Relaxed structures: Na6S5O

A uniaxial stress strained Na6S5O along [1-100]. Positive strain is tensile. Indices refer to the conventional cell of the ordered crystal (P3). The atoms and the rest of the lattice relaxed, so that the only stress is the imposed one.

Na6S5O (P3), -1% uniaxial strain along [1-100], relaxed in PBEsol (Quantum ESPRESSO):
12
Lattice="6.4221 0.0048 -3.7608 -6.4222 0.0097 -3.7609 -0.002 5.3137 -0.0103" pbc="T T T"
Na 2.151 2.82 -6.092
Na -0.229 0.112 -5.06
Na -4.199 0.115 -4.799
O -2.137 0.162 -3.754
S 2.14 1.241 -3.771
S -2.144 3.759 -3.773
S 2.137 4.427 -3.762
Na 0.136 2.808 -2.6
Na 4.127 2.816 -2.585
Na -1.992 0.101 -1.443
S 0.004 1.738 -0.009
S -0.002 3.885 -0.008

Na6S5O (P3), +1% uniaxial strain along [1-100], relaxed in PBEsol (Quantum ESPRESSO):
12
Lattice="6.5519 -0.0053 -3.7294 -6.5519 -0.0096 -3.7294 0.0017 5.2988 0.0105" pbc="T T T"
S -0.005 1.717 -7.449
Na 2.186 2.794 -6.049
Na -0.239 0.091 -4.999
Na -4.277 0.089 -4.748
O -2.187 0.132 -3.736
S 2.185 1.231 -3.718
S -2.181 3.713 -3.717
S 2.187 4.402 -3.729
Na 0.154 2.805 -2.576
Na 4.219 2.798 -2.568
Na -2.037 0.102 -1.424
S 0.002 3.881 0.008

Na6S5O (P3), +2% uniaxial strain along [1-100], relaxed in PBEsol (Quantum ESPRESSO):
12
Lattice="6.6165 -0.0116 -3.7135 -6.6169 -0.0237 -3.7142 0.0048 5.2929 0.025" pbc="T T T"
S -0.009 1.697 -7.403
Na 2.202 2.777 -6.023
Na -0.247 0.076 -4.97
Na -4.314 0.07 -4.723
O -2.212 0.107 -3.727
S 2.212 1.227 -3.682
S -2.199 3.682 -3.687
S 2.211 4.391 -3.717
Na 0.166 2.803 -2.561
Na 4.264 2.792 -2.558
Na -2.059 0.102 -1.417
S 0.005 3.882 0.014

Na6S5O (P3), +2% uniaxial strain along [1-100], other dimensions held, relaxed in PBEsol (Quantum ESPRESSO):
12
Lattice="6.6167 0 -3.7453 -6.6167 0 -3.7453 0 5.306 0" pbc="T T T"
S 0.003 3.892 -7.486
Na 2.194 2.821 -6.079
Na -0.251 0.103 -5.01
Na -4.307 0.1 -4.763
O -2.21 0.105 -3.754
S 2.205 1.248 -3.744
S 6.609 1.741 -3.742
S -2.203 3.694 -3.738
S 2.209 4.424 -3.746
Na 0.165 2.826 -2.587
Na 4.262 2.816 -2.603
Na -2.06 0.106 -1.437
